Monoclinic Ga3AlAs2Bi2 from first principles

The starting structure is that of GaBi (F-43m), with 1/4 of the Ga replaced by Al and 1/2 of the Bi replaced by As in one ordered arrangement.

We optimised the atoms and lattice with plane-wave PBE in GPAW, keeping the symmetry. For comparison we relaxed it with the machine-learned potential PET-MAD-S 1.6+D3(BJ).

Computing times, on virtual CPUs of a shared server
Method | k-points | One run
PBE (GPAW) | 6×6×4 | 3.7 min on 2 CPUs
PET-MAD-S 1.6+D3(BJ) | n/a | under 1 s on 1 CPU
One run is the wall time to compute the 8-atom cell from scratch, at fixed geometry with those k-points, plus any analysis of its bands, orbitals and charges, which differs between methods.

The crystal is monoclinic, Cm (No. 8), with a = 14.235 Å, b = 4.317 Å, c = 7.471 Å, β = 100.0°. Its sites are Al 2a (0.3235, 0, 0.459); Ga 2a (0.8016, 0, 0.913), 2a (0.0691, 0, 0.671), 2a (0.5555, 0, 0.208); As 2a (0.5025, 0, 0.511), 2a (0.2487, 0, 0.739); Bi 2a (0.9974, 0, 0.993), 2a (0.7517, 0, 0.255).

Property | PBE | PET-MAD-S 1.6+D3(BJ)
Formation energy (eV/atom) | −0.146 | −0.191
Volume per atom (Å³) | 28.26 | 26.70
Bulk modulus (GPa) | 47 | 54
Highest TO phonon at Γ (cm⁻¹) | 321 | 343

It has no band gap in PBE.

At 0 K, PBE finds no imaginary vibration at the zone centre.